OsSnO (Pmn21)

OsSnO was derived from OsPbS (Pmn21; itself made from FeAs2 by substitution) by replacing Pb by Sn, then replacing S by O.

How was it computed?
The geometry is from PBEsol (Quantum ESPRESSO, 80 Ry cutoff) under symmetry constraints. Single-point runs followed with G0W0@PBE (VASP), mBJ (VASP) and the hybrid HSE06@PBE (GPAW).

Computing times, on virtual CPUs of a shared server
Method | k-points | One run
PBEsol (Quantum ESPRESSO) | 9×5×4 | 2 min on 4 CPUs
mBJ (VASP) | 9×5×4 | not given
HSE06@PBE (GPAW) | 5×3×3 | not given
G0W0@PBE (VASP) | 4×2×2 | not given
One run is the wall time to compute the 6-atom cell from scratch, at fixed geometry with those k-points, plus any analysis of its bands, orbitals and charges, which differs between methods.

The G0W0@PBE gap is rough, as its k-mesh is coarse. The HSE06@PBE k-mesh misses a band edge, which was reached by a step of 0.17 eV along the PBEsol bands. Spin-orbit coupling is left out of the properties listed below, though the crystal holds Os. In mBJ, the conduction edge lies off the points of symmetry and was only roughly located, which at times puts the electron mass 10% or more off.

Where are the atoms?
{"space_group": "Pmn21 (No. 31)", "abc_angstrom": [2.885, 5.135, 6.335], "angles": [90, 90, 90], "sites": [["O", "2a", 0, 0.5724, 0.5988], ["Os", "2a", 0, 0.6931, 0.0227], ["Sn", "2a", 0, 0.9105, 0.3784]]}

What does the calculation predict?
Property | Method and value
Band gap (eV) | PBEsol gives 0.11, G0W0@PBE gives 0.54, mBJ gives 0.78, HSE06@PBE gives 1.30
Formation energy (eV/atom) | PBEsol gives −0.148
Volume per atom (Å³) | PBEsol gives 15.64
Harmonic-mean electron mass (m_e) | mBJ gives 0.716

PBE in the program GPAW disagrees on the volume per atom, giving 17.03 Å³. The machine-learned potential SevenNet-0 has no result, as it relaxes the parent to another structure.

What is known of its stability?
At 0 K, PBEsol in the program VASP finds no imaginary vibration at the zone centre.